Relaxed structures: BaRuPtO6

The Ru and Pt atoms of BaRuPtO6 were arranged in different patterns on the sites that they share. All patterns used one cell of 18 atoms with 4 of these sites, and the atoms and the lattice relaxed.

BaRuPtO6 (P312), spin-polarized, relaxed in PBEsol (VASP):
{"group": "P312", "cell": {"a": 5.27, "c": 5.552}, "sites": [["Ba", "1a", 0, 0, 0], ["O", "6l", 0.3862, 0.0076, 0.3085], ["Pt", "1d", "1/3", "2/3", 0.5], ["Ru", "1f", "2/3", "1/3", 0.5]]}

BaRuPtO6 (P-31c), spin-polarized, relaxed in PBEsol (VASP):
{"group": "P-31c", "cell": {"a": 5.27, "c": 11.106}, "sites": [["Ba", "2b", 0, 0, 0], ["O", "12i", 0.0076, 0.3861, 0.6543], ["Pt", "2c", "1/3", "2/3", 0.25], ["Ru", "2d", "1/3", "2/3", 0.75]]}

BaRuPtO6 (P-31m), relaxed in PBEsol (VASP):
{"group": "P-31m", "cell": {"a": 5.28, "c": 11.022}, "sites": [["Ba", "2e", 0, 0, 0.2536], ["O", "6k", 0, 0.3791, 0.4011], ["O", "6k", 0, 0.3902, 0.9074], ["Pt", "2d", "1/3", "2/3", 0.5], ["Ru", "2c", "1/3", "2/3", 0]]}
